Relaxed structures: BaPdZn2

Films of BaPdZn2 were cut with (001) or (110) faces. Each has the bulk's composition, and bare surfaces. Indices refer to the conventional cell of the ordered crystal (Cmcm). The in-plane lattice was held at the bulk's, and all atoms relaxed.

BaPdZn2 (Cmcm), relaxed in PBEsol:
{"group": "Cmcm", "cell": {"a": 4.21, "b": 11.318, "c": 7.545}, "sites": [["Ba", "4c", 0, 0.0516, 0.75], ["Pd", "4c", 0, 0.2174, 0.25], ["Zn", "8f", 0, 0.3188, 0.5602]]}

The (001) surface of BaPdZn2 (Cmcm), 11.3 Å film, relaxed in r2SCAN:
12
Lattice="6.1606 0.0443 0 -1.4689 3.9485 0 0 0 23.4085" pbc="T T F"
Zn 3.619 1.346 6.679
Ba 0.606 0.225 7.677
Pd 2.336 3.116 7.913
Zn 3.378 1.257 9.403
Zn 1.165 2.681 10.22
Pd 2.276 0.847 11.704
Ba 4.096 3.771 11.704
Zn 1.165 2.681 13.189
Zn 3.378 1.257 14.005
Pd 2.336 3.116 15.496
Ba 0.606 0.225 15.731
Zn 3.619 1.346 16.729

The (001) surface of BaPdZn2 (Cmcm), 11.3 Å film, relaxed in PBEsol:
12
Lattice="6.0379 0.0001 0 -1.4679 3.946 0 0 0 23.4085" pbc="T T F"
Zn 3.551 1.321 6.729
Ba 0.607 0.226 7.774
Pd 2.265 3.089 7.956
Zn 3.345 1.244 9.431
Zn 1.08 2.648 10.247
Pd 2.211 0.822 11.704
Ba 3.949 3.715 11.704
Zn 1.08 2.648 13.162
Zn 3.345 1.244 13.977
Pd 2.265 3.089 15.453
Ba 0.607 0.226 15.635
Zn 3.551 1.321 16.68

The (110) surface of BaPdZn2 (Cmcm), 11.8 Å film, relaxed in r2SCAN:
24
Lattice="7.6803 0 0 0 6.1606 0 0 0 23.4083" pbc="T T F"
Zn 4.281 4.844 6.663
Zn 7.239 4.844 6.663
Pd 1.92 4.008 6.989
Ba 5.76 2.028 7.511
Ba 1.92 0.942 7.915
Pd 5.76 5.328 8.644
Zn 0.447 4.156 9.077
Zn 3.393 4.156 9.077
Zn 4.292 0.273 10.456
Zn 7.229 0.273 10.456
Pd 1.92 5.389 10.824
Ba 5.76 3.522 11.515
Ba 1.92 2.469 11.893
Pd 5.76 0.603 12.585
Zn 0.452 5.719 12.952
Zn 3.389 5.719 12.952
Zn 4.287 1.835 14.331
Zn 7.233 1.835 14.331
Pd 1.92 0.663 14.764
Ba 5.76 5.05 15.493
Ba 1.92 3.964 15.898
Pd 5.76 1.983 16.419
Zn 0.441 1.147 16.745
Zn 3.399 1.147 16.745

The (110) surface of BaPdZn2 (Cmcm), 11.8 Å film, relaxed in PBEsol:
24
Lattice="7.5449 0 0 0 6.0379 0 0 0 23.4083" pbc="T T F"
Zn 4.223 4.699 6.652
Zn 7.094 4.699 6.652
Pd 1.886 3.84 6.999
Ba 5.659 1.939 7.537
Ba 1.886 0.841 7.939
Pd 5.659 5.167 8.672
Zn 0.44 3.989 9.094
Zn 3.332 3.989 9.094
Zn 4.218 0.303 10.45
Zn 7.099 0.303 10.45
Pd 1.886 5.256 10.824
Ba 5.659 3.479 11.511
Ba 1.886 2.393 11.897
Pd 5.659 0.616 12.584
Zn 0.446 5.569 12.959
Zn 3.327 5.569 12.959
Zn 4.213 1.883 14.314
Zn 7.104 1.883 14.314
Pd 1.886 0.705 14.736
Ba 5.659 5.031 15.47
Ba 1.886 3.933 15.871
Pd 5.659 2.032 16.409
Zn 0.451 1.173 16.757
Zn 3.322 1.173 16.757
